Relaxed structures: ScVSe2Te2

In ScVSe2Te2, every Sc atom was replaced by Y or La. Each began in the structure of ScVSe2Te2, and the atoms and the lattice relaxed within its symmetry.

ScVSe2Te2 (P-6m2), spin-polarized, unstable to distortion according to a learned potential, relaxed in PBE+D3(BJ):
{"group": "P-6m2", "cell": {"a": 3.695, "c": 12.022}, "sites": [["Sc", "1a", 0, 0, 0], ["Se", "2h", "1/3", "2/3", 0.1323], ["Te", "2g", 0, 0, 0.3603], ["V", "1d", "1/3", "2/3", 0.5]]}

YVSe2Te2 (P-6m2), held on the lattice of ScVSe2Te2, spin-polarized, relaxed in PBE+D3(BJ):
{"group": "P-6m2", "cell": {"a": 3.694, "c": 12.022}, "sites": [["Se", "2h", "1/3", "2/3", 0.1492], ["Te", "2g", 0, 0, 0.3627], ["V", "1d", "1/3", "2/3", 0.5], ["Y", "1a", 0, 0, 0]]}
